Relaxed structures: BaPt4In6

In BaPt4In6, one In atom in 18 (12-fold site) was replaced by Al, Ga or Pb. All runs used one cell of 33 atoms, in which the atoms and the lattice relaxed.

BaPt4In6 (P-6m2), relaxed in r2SCAN:
{"group": "P-6m2", "cell": {"a": 7.836, "c": 4.449}, "sites": [["Ba", "1a", 0, 0, 0], ["In", "3j", 0.0683, 0.5342, 0], ["In", "3k", 0.3946, 0.1973, 0.5], ["Pt", "1e", "2/3", "1/3", 0], ["Pt", "3k", 0.2103, 0.4206, 0.5]]}

BaPt4In6 (P-6m2), relaxed in PBEsol:
{"group": "P-6m2", "cell": {"a": 7.78, "c": 4.42}, "sites": [["Ba", "1a", 0, 0, 0], ["In", "3j", 0.0683, 0.5341, 0], ["In", "3k", 0.3935, 0.1968, 0.5], ["Pt", "1e", "2/3", "1/3", 0], ["Pt", "3k", 0.2106, 0.4213, 0.5]]}

BaPt4In6 (P-6m2), relaxed in HSE06:
{"group": "P-6m2", "cell": {"a": 7.825, "c": 4.453}, "sites": [["Ba", "1a", 0, 0, 0], ["In", "3j", 0.0684, 0.5342, 0], ["In", "3k", 0.3947, 0.1973, 0.5], ["Pt", "1e", "2/3", "1/3", 0], ["Pt", "3k", 0.2109, 0.4217, 0.5]]}

BaPt4In6 (P-6m2), relaxed in HISS:
{"group": "P-6m2", "cell": {"a": 7.796, "c": 4.434}, "sites": [["Ba", "1a", 0, 0, 0], ["In", "3j", 0.0685, 0.5342, 0], ["In", "3k", 0.3955, 0.1977, 0.5], ["Pt", "1e", "2/3", "1/3", 0], ["Pt", "3k", 0.211, 0.4219, 0.5]]}

Al substituting for In (12-fold site) in BaPt4In6 (P-6m2), 1 in 18, relaxed in r2SCAN:
33
Lattice="3.8991 6.7534 4.4396 7.8114 -0.0075 -4.4399 -3.9121 6.7611 -4.4399" pbc="T T T"
Ba 7.81 -0.006 -4.44
In 2.365 3.137 -4.44
In 5.444 3.156 -4.439
Pt 0.007 4.498 -4.44
Pt 7.759 4.528 -4.367
Ba 3.928 6.727 -4.42
In -0.014 7.224 -4.438
In 7.795 7.217 -4.442
In 6.216 9.89 -4.427
Pt 2.469 1.448 -2.211
Pt 5.341 1.414 -2.223
In -0.002 2.675 -2.214
In 7.795 2.655 -2.216
Pt 4.023 4.01 -2.214
In -1.599 5.419 -2.223
In 1.598 5.421 -2.21
Al 6.279 5.38 -2.22
In 9.396 5.429 -2.224
Pt 6.337 8.019 -2.226
Pt -1.461 8.186 -2.225
Pt 1.431 8.179 -2.22
Pt 9.244 8.174 -2.217
In 3.903 9.412 -2.231
Pt 7.779 10.644 -2.229
Pt -0.022 10.68 -2.216
In 2.305 12.182 -2.218
In 5.481 12.172 -2.227
Pt 7.757 4.523 -0.073
In 5.445 3.148 0.002
In 2.341 3.178 -0.014
Ba 3.936 6.742 -0.02
In 7.787 7.214 -0.001
In 1.535 9.907 -0.002

Al substituting for In (12-fold site) in BaPt4In6 (P-6m2), 1 in 18, relaxed in PBEsol:
33
Lattice="3.8704 6.7037 4.413 7.7571 -0.0093 -4.4132 -3.8866 6.7132 -4.4132" pbc="T T T"
In 2.346 3.115 -4.413
In 5.406 3.131 -4.414
Pt 0.006 4.466 -4.413
Ba 3.901 6.677 -4.392
In -0.015 7.171 -4.412
In 7.74 7.163 -4.417
In 6.171 9.816 -4.401
Pt 7.707 4.49 -4.344
Pt 2.456 1.441 -2.197
Pt 5.3 1.409 -2.209
In -0.005 2.646 -2.201
In 7.743 2.627 -2.203
Pt 3.984 3.971 -2.202
Al 6.224 5.345 -2.207
In -1.597 5.383 -2.209
In 1.59 5.384 -2.197
In 9.338 5.389 -2.211
Pt 6.294 7.972 -2.211
Pt -1.447 8.129 -2.213
Pt 1.414 8.122 -2.207
Pt 9.17 8.113 -2.204
In 3.873 9.338 -2.216
Pt -0.023 10.597 -2.201
Pt 7.721 10.56 -2.216
In 2.281 12.099 -2.205
In 5.447 12.089 -2.212
Pt 7.706 4.488 -0.069
Ba -0.001 0.001 0
In 5.407 3.123 0.003
In 2.325 3.156 -0.013
Ba 3.909 6.691 -0.022
In 7.733 7.161 0.001
In 1.523 9.835 -0.002

Al substituting for In (12-fold site) in BaPt4In6 (P-6m2), 1 in 18, relaxed in HSE06:
33
Lattice="3.8935 6.7437 4.4437 7.8005 -0.0079 -4.4436 -3.907 6.7515 -4.4436" pbc="T T T"
In 2.36 3.133 -4.444
In 5.436 3.15 -4.443
Pt 0.007 4.492 -4.444
Pt 7.748 4.52 -4.371
Ba 3.925 6.716 -4.421
In -0.014 7.214 -4.441
In 7.785 7.207 -4.446
In 6.209 9.877 -4.433
Pt 5.327 1.418 -2.224
Pt 2.473 1.452 -2.213
In -0.004 2.668 -2.217
In 7.784 2.653 -2.217
Pt 4.009 3.989 -2.215
In -1.597 5.41 -2.224
In 1.595 5.413 -2.211
Al 6.265 5.375 -2.222
In 9.381 5.419 -2.227
Pt 6.337 8.021 -2.228
Pt -1.453 8.176 -2.226
Pt 1.422 8.171 -2.222
Pt 9.223 8.165 -2.219
In 3.897 9.4 -2.232
Pt 7.766 10.62 -2.231
Pt -0.02 10.657 -2.218
In 2.303 12.165 -2.22
In 5.474 12.156 -2.227
Pt 7.747 4.517 -0.073
Ba -0.001 0 0
In 5.439 3.142 0.003
In 2.337 3.172 -0.01
Ba 3.933 6.73 -0.022
In 7.777 7.204 0
In 1.533 9.892 -0.002

Al substituting for In (12-fold site) in BaPt4In6 (P-6m2), 1 in 18, relaxed in HISS:
33
Lattice="3.8792 6.7189 4.4255 7.7726 -0.0083 -4.4255 -3.8934 6.7271 -4.4255" pbc="T T T"
In 2.351 3.122 -4.425
In 5.416 3.139 -4.423
Pt 0.007 4.475 -4.425
Pt 7.723 4.502 -4.356
Ba -3.892 6.726 -4.425
Ba 3.907 6.692 -4.405
In -0.014 7.187 -4.423
In 7.757 7.18 -4.427
In 6.187 9.841 -4.417
Pt 2.467 1.446 -2.204
Pt 5.307 1.412 -2.216
In 7.757 2.648 -2.208
In -0.002 2.663 -2.205
Pt 3.986 3.967 -2.206
In -1.586 5.387 -2.212
In 1.583 5.391 -2.2
Al 6.243 5.354 -2.213
In 9.344 5.397 -2.217
Pt 6.316 8.002 -2.22
Pt -1.446 8.146 -2.216
Pt 1.414 8.142 -2.213
Pt 9.189 8.136 -2.21
In 3.881 9.371 -2.226
Pt -0.019 10.617 -2.209
Pt 7.74 10.578 -2.222
In 2.3 12.118 -2.213
In 5.45 12.108 -2.22
Pt 7.721 4.499 -0.069
In 5.419 3.13 0.001
In 2.33 3.159 -0.008
Ba 3.917 6.709 -0.02
In 7.748 7.177 -0.002
In 1.528 9.856 -0.003

Ga substituting for In (12-fold site) in BaPt4In6 (P-6m2), 1 in 18, relaxed in r2SCAN:
33
Lattice="3.9055 6.7645 4.4393 7.8084 0.0014 -4.4393 -3.903 6.763 -4.4393" pbc="T T T"
Ba 7.802 0.005 -4.439
In 2.367 3.143 -4.439
In 5.455 3.157 -4.438
Pt 0.009 4.504 -4.439
Pt 7.773 4.533 -4.391
Ba 3.945 6.737 -4.412
In -0.001 7.229 -4.434
In 1.551 9.916 -4.435
In 6.234 9.91 -4.429
Pt 2.473 1.447 -2.214
Pt 5.346 1.424 -2.218
In 0 2.67 -2.22
In 7.788 2.684 -2.213
Pt 3.991 3.985 -2.215
In -1.596 5.424 -2.226
In 1.599 5.423 -2.213
Ga 6.223 5.427 -2.22
In 9.381 5.443 -2.227
Pt 6.355 8.08 -2.224
Pt -1.451 8.192 -2.222
Pt 1.447 8.184 -2.22
Pt 9.251 8.187 -2.221
In 3.914 9.432 -2.226
Pt -0.009 10.69 -2.217
Pt 7.795 10.664 -2.225
In 2.316 12.199 -2.214
In 5.499 12.194 -2.219
In 2.345 3.175 -0.01
Pt 7.772 4.531 -0.048
Ba 3.949 6.744 -0.027
In -0.001 7.228 -0.004
In 7.805 7.226 -0.002
In 1.55 9.915 -0.005

Ga substituting for In (12-fold site) in BaPt4In6 (P-6m2), 1 in 18, relaxed in PBEsol:
33
Lattice="3.8772 6.7155 4.4114 7.7552 -0.0005 -4.4113 -3.878 6.7159 -4.4113" pbc="T T T"
Ba 7.75 0.002 -4.411
In 2.349 3.121 -4.411
In 5.417 3.132 -4.411
Pt 0.008 4.473 -4.411
Pt 7.72 4.497 -4.364
Ba 3.917 6.688 -4.383
In -0.003 7.177 -4.407
In 1.538 9.845 -4.407
In 6.188 9.837 -4.401
Pt 2.46 1.44 -2.2
Pt 5.306 1.416 -2.205
In -0.001 2.644 -2.206
In 7.737 2.654 -2.199
Pt 3.96 3.953 -2.202
In -1.593 5.389 -2.211
In 1.592 5.388 -2.199
Ga 6.173 5.39 -2.206
In 9.325 5.404 -2.212
Pt 6.311 8.025 -2.209
Pt -1.438 8.136 -2.209
Pt 1.429 8.129 -2.206
Pt 9.181 8.128 -2.206
In 3.884 9.358 -2.212
Pt -0.011 10.609 -2.202
Pt 7.737 10.581 -2.211
In 2.291 12.116 -2.201
In 5.464 12.11 -2.206
In 2.33 3.153 -0.01
Pt 7.72 4.496 -0.048
Ba 3.921 6.695 -0.028
In -0.003 7.176 -0.004
In 7.75 7.174 0
In 1.537 9.845 -0.004

Ga substituting for In (12-fold site) in BaPt4In6 (P-6m2), 1 in 18, relaxed in HSE06:
33
Lattice="3.8988 6.7528 4.4448 7.7978 -0.0002 -4.4447 -3.8991 6.753 -4.4447" pbc="T T T"
Ba 7.791 0.004 -4.445
In 2.362 3.138 -4.445
In 5.447 3.151 -4.444
Pt 0.008 4.497 -4.445
Pt 7.765 4.521 -4.402
Ba 3.938 6.728 -4.418
In -0.003 7.219 -4.439
In 1.548 9.9 -4.44
In 6.226 9.893 -4.436
Pt 2.476 1.449 -2.217
Pt 5.332 1.425 -2.221
In -0.002 2.664 -2.224
In 7.777 2.68 -2.215
Pt 3.981 3.965 -2.218
In -1.595 5.415 -2.23
In 1.596 5.414 -2.217
Ga 6.213 5.417 -2.222
In 9.365 5.43 -2.229
Pt 6.354 8.075 -2.227
Pt -1.444 8.182 -2.225
Pt 1.436 8.175 -2.222
Pt 9.229 8.176 -2.224
In 3.907 9.417 -2.228
Pt 7.781 10.636 -2.228
Pt -0.011 10.665 -2.22
In 2.311 12.179 -2.215
In 5.489 12.175 -2.22
In 2.343 3.168 -0.008
Pt 7.764 4.521 -0.043
Ba 3.94 6.731 -0.027
In -0.002 7.215 -0.005
In 7.792 7.213 -0.001
In 1.545 9.899 -0.005

Ga substituting for In (12-fold site) in BaPt4In6 (P-6m2), 1 in 18, relaxed in HISS:
33
Lattice="3.8845 6.7281 4.427 7.7683 0.0004 -4.4271 -3.8838 6.7277 -4.4271" pbc="T T T"
Ba 7.762 0.004 -4.427
In 2.354 3.126 -4.427
In 5.426 3.139 -4.426
Pt 0.008 4.481 -4.427
Pt 7.735 4.506 -4.384
Ba 3.922 6.703 -4.401
In -0.003 7.192 -4.421
In 1.543 9.862 -4.422
In 6.203 9.856 -4.42
Pt 2.47 1.445 -2.208
Pt 5.311 1.42 -2.212
In -0.001 2.66 -2.214
In 7.747 2.676 -2.207
Pt 3.965 3.947 -2.208
In -1.584 5.392 -2.221
In 1.585 5.391 -2.207
Ga 6.193 5.395 -2.214
In 9.325 5.409 -2.22
Pt 6.333 8.049 -2.219
Pt 1.43 8.145 -2.214
Pt 9.194 8.147 -2.215
Pt -1.437 8.152 -2.216
In 3.893 9.388 -2.22
Pt -0.01 10.625 -2.211
Pt 7.752 10.595 -2.219
In 2.308 12.132 -2.206
In 5.465 12.127 -2.213
In 2.335 3.156 -0.007
Pt 7.734 4.505 -0.043
Ba 3.925 6.708 -0.026
In 0 7.189 -0.005
In 7.764 7.188 -0.001
In 1.539 9.862 -0.006

Pb substituting for In (12-fold site) in BaPt4In6 (P-6m2), 1 in 18, relaxed in r2SCAN:
33
Lattice="3.9478 6.8378 4.4335 7.8644 0.0194 -4.4356 -3.9154 6.8204 -4.4356" pbc="T T T"
In 5.512 3.169 -4.452
In 2.365 3.195 -4.436
Pt 0.003 4.558 -4.436
Ba -3.912 6.819 -4.436
Ba 3.931 6.842 -4.45
In 0.016 7.286 -4.439
In 1.591 9.986 -4.422
In 6.33 10.041 -4.446
Pt 3.959 11.391 -4.426
Pt 2.467 1.421 -2.222
Pt 5.402 1.453 -2.211
In 0.001 2.694 -2.216
In 7.877 2.697 -2.219
Pt 3.891 3.921 -2.215
In -1.593 5.488 -2.22
In 1.613 5.477 -2.218
Pb 6.234 5.519 -2.219
In 9.499 5.507 -2.219
Pt -1.425 8.258 -2.216
Pt 1.492 8.257 -2.219
Pt 6.447 8.347 -2.222
Pt 9.339 8.273 -2.227
In 3.96 9.542 -2.22
Pt 0.033 10.783 -2.222
Pt 7.9 10.831 -2.216
In 2.348 12.313 -2.218
In 5.565 12.33 -2.221
In 2.366 3.176 0.008
Pt 0.011 4.554 -0.011
Ba 3.936 6.852 0.012
In 0.044 7.306 -0.016
In 7.908 7.32 0.014
In 1.595 10.02 0.002

Pb substituting for In (12-fold site) in BaPt4In6 (P-6m2), 1 in 18, relaxed in PBEsol:
33
Lattice="3.9187 6.7873 4.4053 7.8078 0.0181 -4.4069 -3.8882 6.7708 -4.4069" pbc="T T T"
In 5.471 3.146 -4.421
In 2.349 3.17 -4.407
Pt 0.003 4.524 -4.407
Ba -3.886 6.77 -4.407
Ba 3.899 6.794 -4.423
In 0.016 7.234 -4.41
In 1.578 9.914 -4.394
In 6.283 9.966 -4.416
Pt 3.929 11.307 -4.397
Pt 2.454 1.413 -2.207
Pt 5.36 1.442 -2.196
In 0.002 2.669 -2.202
In 7.821 2.672 -2.205
Pt 3.868 3.892 -2.201
In 1.607 5.441 -2.204
In -1.588 5.451 -2.206
Pb 6.182 5.482 -2.204
In 9.435 5.467 -2.204
Pt -1.413 8.199 -2.202
Pt 1.477 8.198 -2.204
Pt 9.27 8.214 -2.212
Pt 6.402 8.281 -2.207
In 3.929 9.464 -2.205
Pt 0.031 10.7 -2.207
Pt 7.842 10.744 -2.202
In 2.324 12.226 -2.203
In 5.528 12.24 -2.207
In 2.349 3.152 0.008
Pt 0.01 4.52 -0.012
Ba 3.904 6.803 0.015
In 0.041 7.252 -0.014
In 7.85 7.265 0.013
In 1.581 9.946 0.001

Pb substituting for In (12-fold site) in BaPt4In6 (P-6m2), 1 in 18, relaxed in HSE06:
33
Lattice="3.9391 6.8226 4.4413 7.8473 0.0195 -4.444 -3.9067 6.8057 -4.444" pbc="T T T"
In 5.5 3.16 -4.46
Ba 3.924 6.826 -4.456
In 6.314 10.018 -4.452
In 2.362 3.187 -4.444
Pt 0.002 4.549 -4.444
Ba -3.905 6.805 -4.444
In 0.016 7.272 -4.448
In 1.586 9.963 -4.431
Pt 3.945 11.368 -4.44
Pt 2.471 1.425 -2.226
Pt 5.384 1.452 -2.215
In 0.002 2.69 -2.221
In 7.86 2.69 -2.223
Pt 3.89 3.912 -2.22
In -1.591 5.476 -2.225
In 1.607 5.464 -2.222
Pb 6.225 5.504 -2.223
In 9.48 5.496 -2.224
Pt -1.414 8.246 -2.221
Pt 1.482 8.243 -2.223
Pt 6.437 8.323 -2.226
Pt 9.314 8.259 -2.232
In 3.951 9.524 -2.224
Pt 0.032 10.749 -2.226
Pt 7.881 10.795 -2.22
In 2.342 12.287 -2.222
In 5.551 12.301 -2.226
In 2.361 3.171 0.005
Pt 0.007 4.547 -0.007
Ba 3.93 6.837 0.009
In 0.044 7.293 -0.015
In 7.893 7.305 0.013
In 1.59 9.998 0.001

Pb substituting for In (12-fold site) in BaPt4In6 (P-6m2), 1 in 18, relaxed in HISS:
33
Lattice="3.9211 6.7915 4.4298 7.8112 0.0201 -4.4332 -3.8882 6.7747 -4.4332" pbc="T T T"
In 5.475 3.143 -4.449
In 2.353 3.171 -4.433
Pt 0.003 4.528 -4.433
Pt 7.815 4.548 -4.435
Ba 3.907 6.794 -4.444
In 0.016 7.241 -4.435
In 1.578 9.915 -4.419
In 6.285 9.972 -4.442
Pt 2.467 1.424 -2.22
Pt 5.357 1.445 -2.208
In 0.004 2.685 -2.215
In 7.822 2.682 -2.217
Pt 3.876 3.895 -2.215
In -1.58 5.446 -2.221
In 1.593 5.435 -2.216
Pb 6.199 5.478 -2.218
In 9.432 5.471 -2.22
Pt -1.406 8.209 -2.216
Pt 1.476 8.206 -2.218
Pt 9.271 8.225 -2.228
Pt 6.409 8.282 -2.222
In 3.933 9.489 -2.22
Pt 0.032 10.699 -2.221
Pt 7.844 10.738 -2.216
In 2.337 12.231 -2.216
In 5.521 12.241 -2.221
Ba 0.001 0 0
In 2.351 3.157 0.005
Pt 7.813 4.544 -0.002
Ba 3.914 6.806 0.008
In 0.046 7.262 -0.018
In 7.859 7.274 0.012
In 1.581 9.952 -0.002
